Relaxed structures: Ca2Ir2GeSi

One point defect at a time was put into Ca2Ir2GeSi: Ge vacancy; Ir vacancy; H interstitial. The perfect cell has 24 atoms. Its lattice was held, and the atoms relaxed.

A neutral Ge vacancy in Ca2Ir2GeSi (P4mm), 24-atom cell, relaxed in r2SCAN:
{"group": "I4mm", "cell": {"a": 8.296, "c": 13.904}, "sites": [["Ca", "2a", 0, 0, 0.505], ["Ca", "2a", 0, 0, 0.9994], ["Ca", "4b", 0, 0.5, 0.0049], ["Ca", "8c", 0.2404, 0.2404, 0.3224], ["Ge", "2a", 0, 0, 0.7724], ["Ge", "4b", 0, 0.5, 0.2596], ["Ir", "8d", 0, 0.2456, 0.1589], ["Ir", "8d", 0, 0.2461, 0.6646], ["Si", "8c", 0.2483, 0.2483, 0.5762]]}

A neutral Ge vacancy in Ca2Ir2GeSi (P4mm), 24-atom cell, relaxed in PBEsol:
{"group": "I4mm", "cell": {"a": 8.229, "c": 13.862}, "sites": [["Ca", "2a", 0, 0, 0.5038], ["Ca", "2a", 0, 0, 0.9985], ["Ca", "4b", 0, 0.5, 0.0047], ["Ca", "8c", 0.2408, 0.2408, 0.3235], ["Ge", "2a", 0, 0, 0.7731], ["Ge", "4b", 0, 0.5, 0.2602], ["Ir", "8d", 0, 0.2438, 0.1599], ["Ir", "8d", 0, 0.246, 0.6643], ["Si", "8c", 0.2486, 0.2486, 0.5747]]}

A neutral Ir vacancy in Ca2Ir2GeSi (P4mm), 24-atom cell, relaxed in r2SCAN:
{"group": "Imm2", "cell": {"a": 8.296, "b": 8.296, "c": 13.904}, "sites": [["Ca", "4c", 0.2468, 0.5, 0.3235], ["Ca", "4c", 0.2468, 0, 0.328], ["Ca", "4d", 0, 0.2491, 0.4989], ["Ca", "4d", 0, 0.2567, 0.007], ["Ge", "4d", 0, 0.2534, 0.7674], ["Ge", "4d", 0, 0.2609, 0.2529], ["Ir", "2a", 0, 0, 0.1631], ["Ir", "2a", 0, 0, 0.6618], ["Ir", "2b", 0, 0.5, 0.6611], ["Ir", "8e", 0.2454, 0.2525, 0.6619], ["Si", "4c", 0.2444, 0.5, 0.0835], ["Si", "4c", 0.2486, 0.5, 0.5714]]}

A neutral Ir vacancy in Ca2Ir2GeSi (P4mm), 24-atom cell, relaxed in PBEsol:
{"group": "Imm2", "cell": {"a": 8.229, "b": 8.229, "c": 13.862}, "sites": [["Ca", "4c", 0.2455, 0, 0.3284], ["Ca", "4c", 0.2478, 0.5, 0.3255], ["Ca", "4d", 0, 0.2482, 0.4985], ["Ca", "4d", 0, 0.2563, 0.0058], ["Ge", "4d", 0, 0.2537, 0.7689], ["Ge", "4d", 0, 0.265, 0.2522], ["Ir", "2a", 0, 0, 0.1632], ["Ir", "2a", 0, 0, 0.6621], ["Ir", "2b", 0, 0.5, 0.6609], ["Ir", "8e", 0.2447, 0.2533, 0.6619], ["Si", "4c", 0.2415, 0.5, 0.0838], ["Si", "4c", 0.2488, 0.5, 0.5695]]}

A neutral H interstitial in Ca2Ir2GeSi (P4mm), 24-atom cell, relaxed in r2SCAN:
25
Lattice="0 -8.2956 0 -8.2956 0 0 4.1478 -4.1478 -6.9518" pbc="T T T"
Ca -4.148 -12.343 -6.91
Ca -4.148 -8.396 -6.91
H -4.148 -10.369 -5.761
Ca -2.175 -10.369 -4.612
Ca 2.175 -10.369 -4.612
Ca -2.085 -6.222 -4.56
Ca 2.085 -6.222 -4.56
Ge 0 -8.329 -3.71
Ge 0 -4.114 -3.71
Ge -4.148 -8.288 -3.638
Ge -4.148 -4.155 -3.638
Ir 0 -6.222 -2.313
Ir -6.23 -8.303 -2.249
Ir -2.065 -8.303 -2.249
Ir -4.148 -6.222 -2.248
Ir -6.23 -4.14 -2.249
Ir -2.065 -4.14 -2.249
Ir -4.148 -2.074 -2.2
Ir 0 -2.074 -2.242
Si -6.226 -6.222 -1.061
Si -2.069 -6.222 -1.061
Si -6.243 -2.074 -0.989
Si -2.053 -2.074 -0.989
Ca -4.148 -8.287 -0.006
Ca -4.148 -4.156 -0.006

A neutral H interstitial in Ca2Ir2GeSi (P4mm), 24-atom cell, relaxed in PBEsol:
25
Lattice="0 -8.2294 0 -8.2294 0 0 4.1147 -4.1147 -6.9308" pbc="T T T"
Ca -4.115 -12.258 -6.882
Ca 0 -12.334 -6.928
Ca -4.115 -8.315 -6.882
Ca 0 -8.24 -6.928
H -4.115 -10.287 -5.745
Ca -2.144 -10.287 -4.608
Ca 2.144 -10.287 -4.608
Ca -2.066 -6.172 -4.557
Ca 2.066 -6.172 -4.557
Ge 0 -8.26 -3.708
Ge 0 -4.084 -3.708
Ge -4.115 -8.227 -3.649
Ge -4.115 -4.117 -3.649
Ir 0 -6.172 -2.298
Ir -6.18 -8.237 -2.243
Ir -2.049 -8.237 -2.243
Ir -4.115 -6.172 -2.241
Ir -6.18 -4.107 -2.243
Ir -2.049 -4.107 -2.243
Ir -4.115 -2.057 -2.202
Ir 0 -2.057 -2.236
Si -6.179 -6.172 -1.033
Si -2.05 -6.172 -1.033
Si -6.19 -2.057 -0.972
Si -2.039 -2.057 -0.972
